Crystal record: Cd2Pb2SeS3 (C2)

This crystal was derived from CdHgSe2 (I-42d) by replacing 75% of the Se by S in an ordered pattern, then replacing Hg by Pb.

We optimised the atoms and lattice with plane-wave HSE06 in our DFT code, keeping the symmetry. For comparison we relaxed it with r2SCAN (our DFT code) and the machine-learned potential PET-MAD-S 1.6.

Computing times, on virtual CPUs of a shared AMD EPYC server
Method | k-points | One run
HSE06 (our DFT code) | 4×4×4 | 76 s on 2 CPUs
r2SCAN (our DFT code) | 6×6×6 | 2.6 min on 1 CPU
GLLB-SC (GPAW) | 6×6×6 | not given
TASK (GPAW) | 6×6×6 | not given
HISS (our DFT code) | 4×4×4 | 78 s on 2 CPUs
PET-MAD-S 1.6 | n/a | under 1 s on 1 CPU
One run is the wall time to compute the 8-atom cell from scratch, at fixed geometry with those k-points, plus any analysis of its bands, orbitals and charges, which differs between methods. Semilocal runs correct the energies, forces and stresses of HSE06 (our DFT code) and HISS (our DFT code) for a coarse k-mesh, and a single run's time leaves them out.

The cell's proportions changed by 99% as it relaxed. The relaxed crystal lies within 0.1 Å of the higher symmetry C2/m. In a test of crystals so near a higher symmetry, about one in twenty had stopped over 1 meV per atom short of its minimum. Spin-orbit coupling is left out of the properties listed below, though the crystal holds Pb. The formation energy's elemental references include the S8 molecule. The HSE06 k-mesh is coarse, which can put its gap about 0.05 eV off.

data_Cd2Pb2SeS3
_symmetry_space_group_name_H-M 'C2'
_symmetry_Int_Tables_number 5
_cell_length_a 13.428
_cell_length_b 4.094
_cell_length_c 7.122
_cell_angle_alpha 90
_cell_angle_beta 100.63
_cell_angle_gamma 90
loop_
_atom_site_label
_atom_site_fract_x
_atom_site_fract_y
_atom_site_fract_z
S1 0 0.2448 0
S2 0.2592 0.751 0.2203
Se1 0 0.7502 0.5
Cd1 0.3727 0.2515 0.1148
Pb1 0.1312 0.25 0.3636

Band gap (eV): HSE06 gives 0.93, r2SCAN gives 0.70
Formation energy (eV/atom): HSE06 gives −0.581, r2SCAN gives −0.676, PET-MAD-S 1.6 gives −0.683
Volume per atom (Å³): HSE06 gives 24.05, r2SCAN gives 24.03, PET-MAD-S 1.6 gives 24.03
Bulk modulus (GPa): PET-MAD-S 1.6 gives 53

In HSE06 the gap is indirect. Local-orbital LDA in the program CP2K disagrees on the band gap, giving 0.00 eV. LDA in the program GPAW disagrees on the band gap, giving 0.19 eV.

At 0 K, HSE06 finds it unstable, with imaginary vibration at the zone centre (down to 53i cm⁻¹), though PBEsol in our DFT code finds no imaginary vibration at the zone centre.